Trigonal BaLaPd2P2 from first principles

The starting structure is a calculated one from the Alexandria database (agm004746060).

How was it computed?
Structure relaxed by r2SCAN in our DFT code. Relaxed separately: the hybrid HSE06 (our DFT code), PBEsol (our DFT code) and the machine-learned potential PET-OMat-S.

Computing times, on virtual CPUs of a shared AMD EPYC server
Method | k-points | One run
r2SCAN (our DFT code) | 11×11×5 | 44 s on 1 CPU
r2SCAN (VASP) | 11×11×5 | not given
PBEsol (our DFT code) | 11×11×5 | 41 s on 1 CPU
r2SCAN+SOC (our DFT code) | 11×11×5 | 93 s on 1 CPU
mBEEF (VASP) | 11×11×5 | not given
HISS (our DFT code) | 9×9×4 | 38 s on 6 CPUs
HSE06 (our DFT code) | 9×9×4 | 38 s on 6 CPUs
PET-OMat-S | n/a | under 1 s on 1 CPU
One run is the wall time to compute the 6-atom cell from scratch, at fixed geometry with those k-points, plus any analysis of its bands, orbitals and charges, which differs between methods.

The formation energy's elemental references include orthorhombic P. HSE06 tends to make a metal's bands too wide and its moments too large, so a GGA is often nearer to measurement. The density of states is a broadened average over interpolated bands, and can be 20% or more from the value at the Fermi level itself.

Where are the atoms?
The crystal is trigonal (P-3m1). Its primitive cell in POSCAR format:
BaLaPd2P2
1.0
4.2466 0 0
-2.1233 3.6776 0
0 0 8.748
P Pd Ba La
2 2 1 1
Direct
0.3333 0.6667 0.727
0.6667 0.3333 0.273
0.3333 0.6667 0.2654
0.6667 0.3333 0.7346
0 0 0
0 0 0.5

What does the calculation predict?
Property | r2SCAN | HSE06 | PBEsol | PET-OMat-S
Formation energy (eV/atom) | −1.290 | −1.336 | −1.189 | −1.155
Volume per atom (Å³) | 22.77 | 22.59 | 21.95 | 23.07
Bulk modulus (GPa) | n/a | 87 | 91 | 77
Density of states at E_F (states/eV per atom) | 0.25 | 0.21 | 0.26 | n/a
Shear modulus (GPa) | n/a | n/a | 40 | 28
Debye temperature from elasticity (K) | n/a | n/a | 284 | 243
Highest phonon at Γ (cm⁻¹) | 272 | 264 | 291 | 254

It has no band gap in r2SCAN, and the states at the Fermi level are mainly P p and Pd d. It has none in HISS or HSE06 either.

What is known of its stability?
At 0 K, r2SCAN finds no imaginary vibration at the zone centre.